Relaxed structures: Ca2Ag5Zn2

One point defect at a time was put into Ca2Ag5Zn2: Zn-on-Ca antisite (12-fold site); Ag vacancy (next to 2 Zn); Ca interstitial. The perfect cell has 36 atoms. Its lattice was held, and the atoms relaxed.

Ca2Ag5Zn2 (P4/mmm), relaxed in r2SCAN:
{"group": "P4/mmm", "cell": {"a": 4.312, "c": 9.751}, "sites": [["Ag", "1c", 0.5, 0.5, 0], ["Ag", "4i", 0, 0.5, 0.2228], ["Ca", "1a", 0, 0, 0], ["Ca", "1b", 0, 0, 0.5], ["Zn", "2h", 0.5, 0.5, 0.3744]]}

A neutral Zn-on-Ca antisite (12-fold site) in Ca2Ag5Zn2 (P4/mmm), 36-atom cell, relaxed in r2SCAN:
{"group": "I4/mmm", "cell": {"a": 8.624, "c": 19.502}, "sites": [["Ag", "8h", 0.2396, 0.2396, 0], ["Ag", "16n", 0, 0.2377, 0.1072], ["Ag", "16n", 0, 0.2512, 0.3889], ["Ca", "2b", 0, 0, 0.5], ["Ca", "4c", 0, 0.5, 0], ["Ca", "4d", 0, 0.5, 0.25], ["Ca", "4e", 0, 0, 0.2513], ["Zn", "2a", 0, 0, 0], ["Zn", "16m", 0.2479, 0.2479, 0.1865]]}

A neutral Zn-on-Ca antisite (12-fold site) in Ca2Ag5Zn2 (P4/mmm), 36-atom cell, relaxed in PBEsol:
{"group": "I4/mmm", "cell": {"a": 8.49, "c": 19.462}, "sites": [["Ag", "8h", 0.2399, 0.2399, 0], ["Ag", "16n", 0, 0.2388, 0.1067], ["Ag", "16n", 0, 0.2514, 0.3896], ["Ca", "2b", 0, 0, 0.5], ["Ca", "4c", 0, 0.5, 0], ["Ca", "4d", 0, 0.5, 0.25], ["Ca", "4e", 0, 0, 0.2513], ["Zn", "2a", 0, 0, 0], ["Zn", "16m", 0.2478, 0.2478, 0.1868]]}

A neutral Ag vacancy (next to 2 Zn) in Ca2Ag5Zn2 (P4/mmm), 36-atom cell, relaxed in r2SCAN:
{"group": "Imm2", "cell": {"a": 8.624, "b": 8.624, "c": 19.502}, "sites": [["Ag", "2a", 0, 0, 0.1065], ["Ag", "2a", 0, 0, 0.3951], ["Ag", "2a", 0, 0, 0.6149], ["Ag", "2a", 0, 0, 0.8848], ["Ag", "2b", 0, 0.5, 0.1054], ["Ag", "2b", 0, 0.5, 0.3893], ["Ag", "2b", 0, 0.5, 0.6199], ["Ag", "4c", 0.2343, 0, 0.5057], ["Ag", "4c", 0.2355, 0, 0.9983], ["Ag", "8e", 0.2289, 0.2549, 0.3879], ["Ag", "8e", 0.2338, 0.2448, 0.1103], ["Ca", "4d", 0, 0.248, 0.7496], ["Ca", "4d", 0, 0.2494, 0.25], ["Ca", "4d", 0, 0.2615, 0.5072], ["Ca", "4d", 0, 0.2727, 0.9833], ["Zn", "4c", 0.2396, 0.5, 0.8203], ["Zn", "4c", 0.2443, 0.5, 0.1845], ["Zn", "4c", 0.2457, 0, 0.1918], ["Zn", "4c", 0.2497, 0.5, 0.3104]]}

A neutral Ag vacancy (next to 2 Zn) in Ca2Ag5Zn2 (P4/mmm), 36-atom cell, relaxed in PBEsol:
{"group": "Imm2", "cell": {"a": 8.49, "b": 8.49, "c": 19.462}, "sites": [["Ag", "2a", 0, 0, 0.1065], ["Ag", "2a", 0, 0, 0.3942], ["Ag", "2a", 0, 0, 0.6141], ["Ag", "2a", 0, 0, 0.8856], ["Ag", "2b", 0, 0.5, 0.105], ["Ag", "2b", 0, 0.5, 0.39], ["Ag", "2b", 0, 0.5, 0.6185], ["Ag", "4c", 0.2341, 0, 0.5048], ["Ag", "4c", 0.2359, 0, 0.9986], ["Ag", "8e", 0.2299, 0.2553, 0.3887], ["Ag", "8e", 0.2353, 0.245, 0.1097], ["Ca", "4d", 0, 0.2468, 0.7488], ["Ca", "4d", 0, 0.2485, 0.2505], ["Ca", "4d", 0, 0.261, 0.5065], ["Ca", "4d", 0, 0.2722, 0.9844], ["Zn", "4c", 0.2334, 0.5, 0.8207], ["Zn", "4c", 0.2437, 0.5, 0.1849], ["Zn", "4c", 0.2457, 0, 0.1923], ["Zn", "4c", 0.2495, 0.5, 0.3101]]}

A neutral Ca interstitial in Ca2Ag5Zn2 (P4/mmm), 36-atom cell, relaxed in r2SCAN:
37
Lattice="8.6239 0 0 0 -8.6239 0 -4.3119 -4.3119 -9.7511" pbc="T T T"
Ag -2.209 -10.896 -9.74
Ag 2.209 -10.896 -9.74
Ca 0 -8.831 -9.619
Ca 4.312 -8.758 -9.56
Ag -2.146 -6.584 -9.609
Ag 2.146 -6.584 -9.609
Ca 4.312 -4.41 -9.56
Ca 0 -4.336 -9.62
Ag 0 -6.584 -7.623
Ag 0 -10.896 -7.49
Ag 4.312 -10.897 -7.533
Ag -2.093 -8.751 -7.529
Ag 2.093 -8.751 -7.529
Ag 4.312 -6.584 -7.533
Ag -2.093 -4.418 -7.529
Ag 2.093 -4.418 -7.529
Zn -2.161 -10.897 -6.076
Zn 2.161 -10.897 -6.076
Zn -2.113 -6.584 -6.088
Zn 2.113 -6.584 -6.088
Ca 4.312 -8.733 -5.283
Ca 4.312 -4.436 -5.282
Ca 0 -8.59 -4.915
Ca 0 -4.579 -4.915
Zn 1.716 -2.273 -3.736
Zn 6.908 -2.273 -3.736
Zn 2.204 -6.585 -3.589
Zn 6.42 -6.585 -3.589
Ag 4.312 -7.885 -2.609
Ag 4.312 -5.286 -2.606
Ca 4.312 -2.273 -2.329
Ag 1.857 -8.818 -2.114
Ag 6.767 -8.818 -2.114
Ag 0 -6.584 -2.11
Ag 1.857 -4.351 -2.114
Ag 6.767 -4.351 -2.114
Ag 0 -2.273 -1.846
